Relaxed structures: CaMn4Ge6

Films of CaMn4Ge6 with (001) faces were cut to different thicknesses. Each has the bulk's composition, and bare surfaces. Indices refer to the conventional cell of the ordered crystal (I-42m). The in-plane lattice was held at the bulk's, and all atoms relaxed.

CaMn4Ge6 (I-42m), spin-polarized, relaxed in r2SCAN (doubtful):
{"group": "I-42m", "cell": {"a": 6.483, "c": 8.803}, "sites": [["Ca", "2a", 0, 0, 0], ["Ge", "4c", 0, 0.5, 0], ["Ge", "8i", 0.181, 0.181, 0.706], ["Mn", "8i", 0.1705, 0.1705, 0.4314]]}

The (001) surface of CaMn4Ge6 (I-42m), 4.4 Å film, spin-polarized, relaxed in PBEsol:
11
Lattice="6.3254 0 0 0 6.3254 0 0 0 16.616" pbc="T T F"
Ge 4.901 1.424 6.647
Ge 1.424 4.901 6.647
Mn 0.867 0.867 7.506
Mn 5.459 5.459 7.506
Ge 3.163 0 8.308
Ge 0 3.163 8.308
Ca 3.163 3.163 8.308
Mn 5.459 0.867 9.11
Mn 0.867 5.459 9.11
Ge 1.424 1.424 9.969
Ge 4.901 4.901 9.969

The (001) surface of CaMn4Ge6 (I-42m), 4.4 Å film, spin-polarized, relaxed in r2SCAN (doubtful):
11
Lattice="6.4918 0 0 0 6.4918 0 0 0 16.616" pbc="T T F"
Ge 4.954 1.538 6.687
Ge 1.538 4.954 6.687
Mn 0.955 0.955 7.275
Mn 5.537 5.537 7.275
Ge 3.246 0 8.308
Ge 0 3.246 8.308
Ca 3.246 3.246 8.308
Mn 5.537 0.955 9.341
Mn 0.955 5.537 9.341
Ge 1.538 1.538 9.929
Ge 4.954 4.954 9.929

The (001) surface of CaMn4Ge6 (I-42m), 8.7 Å film, spin-polarized, relaxed in PBEsol:
22
Lattice="6.3254 0 0 0 6.3254 0 0 0 20.9685" pbc="T T F"
Ge 5.369 0.956 6.261
Ge 0.956 5.369 6.261
Mn 1.058 1.058 7.733
Mn 5.268 5.268 7.733
Ge 3.163 0 7.862
Ge 0 3.163 7.862
Ca 3.163 3.163 8.314
Mn 5.337 0.989 8.936
Mn 0.989 5.337 8.936
Ge 1.247 1.247 10.099
Ge 5.079 5.079 10.099
Ge 4.409 1.916 10.87
Ge 1.916 4.409 10.87
Mn 2.174 2.174 12.033
Mn 4.151 4.151 12.033
Ca 0 0 12.654
Ge 3.163 0 13.106
Ge 0 3.163 13.106
Mn 4.22 2.105 13.236
Mn 2.105 4.22 13.236
Ge 2.207 2.207 14.707
Ge 4.119 4.119 14.707

The (001) surface of CaMn4Ge6 (I-42m), 8.7 Å film, spin-polarized, relaxed in r2SCAN (doubtful):
22
Lattice="6.4918 0 0 0 6.4918 0 0 0 20.9685" pbc="T T F"
Ge 5.502 0.99 6.133
Ge 0.99 5.502 6.133
Ge 3.246 0 7.432
Ge 0 3.246 7.432
Mn 1.127 1.127 7.564
Mn 5.365 5.365 7.564
Ca 3.246 3.246 8.322
Mn 5.449 1.043 8.987
Mn 1.043 5.449 8.987
Ge 1.296 1.296 9.946
Ge 5.195 5.195 9.946
Ge 4.542 1.949 11.023
Ge 1.949 4.542 11.023
Mn 2.203 2.203 11.981
Mn 4.289 4.289 11.981
Ca 0 0 12.646
Mn 4.373 2.119 13.404
Mn 2.119 4.373 13.404
Ge 3.246 0 13.536
Ge 0 3.246 13.536
Ge 2.256 2.256 14.835
Ge 4.236 4.236 14.835

The (001) surface of CaMn4Ge6 (I-42m), 13.1 Å film, spin-polarized, relaxed in PBEsol:
33
Lattice="6.3254 0 0 0 6.3254 0 0 0 25.3211" pbc="T T F"
Ge 5.376 0.95 6.263
Ge 0.95 5.376 6.263
Mn 1.059 1.059 7.742
Mn 5.266 5.266 7.742
Ge 3.163 0 7.917
Ge 0 3.163 7.917
Ca 3.163 3.163 8.321
Mn 5.333 0.993 8.941
Mn 0.993 5.333 8.941
Ge 1.228 1.228 10.123
Ge 5.097 5.097 10.123
Ge 4.367 1.958 10.867
Ge 1.958 4.367 10.867
Mn 2.17 2.17 11.991
Mn 4.155 4.155 11.991
Ca 0 0 12.661
Ge 3.163 0 12.661
Ge 0 3.163 12.661
Mn 4.155 2.17 13.33
Mn 2.17 4.155 13.33
Ge 1.958 1.958 14.454
Ge 4.367 4.367 14.454
Ge 5.097 1.228 15.199
Ge 1.228 5.097 15.199
Mn 0.993 0.993 16.38
Mn 5.333 5.333 16.38
Ca 3.163 3.163 17
Ge 3.163 0 17.404
Ge 0 3.163 17.404
Mn 5.266 1.059 17.579
Mn 1.059 5.266 17.579
Ge 0.95 0.95 19.058
Ge 5.376 5.376 19.058

The (001) surface of CaMn4Ge6 (I-42m), 13.1 Å film, spin-polarized, relaxed in r2SCAN (doubtful):
33
Lattice="6.4918 0 0 0 6.4918 0 0 0 25.3211" pbc="T T F"
Ge 5.507 0.984 6.183
Ge 0.984 5.507 6.183
Ge 3.246 0 7.487
Ge 0 3.246 7.487
Mn 1.123 1.123 7.645
Mn 5.369 5.369 7.645
Ca 3.246 3.246 7.672
Mn 5.438 1.054 8.993
Mn 1.054 5.438 8.993
Ge 1.374 1.374 9.973
Ge 5.118 5.118 9.973
Ge 4.242 2.25 10.769
Ge 2.25 4.242 10.769
Mn 2.126 2.126 12.103
Mn 4.365 4.365 12.103
Ca 0 0 12.661
Ge 3.246 0 12.661
Ge 0 3.246 12.661
Mn 4.365 2.126 13.218
Mn 2.126 4.365 13.218
Ge 2.25 2.25 14.553
Ge 4.242 4.242 14.553
Ge 5.118 1.374 15.348
Ge 1.374 5.118 15.348
Mn 1.054 1.054 16.329
Mn 5.438 5.438 16.329
Ca 3.246 3.246 17.649
Mn 5.369 1.123 17.676
Mn 1.123 5.369 17.676
Ge 3.246 0 17.834
Ge 0 3.246 17.834
Ge 0.984 0.984 19.138
Ge 5.507 5.507 19.138
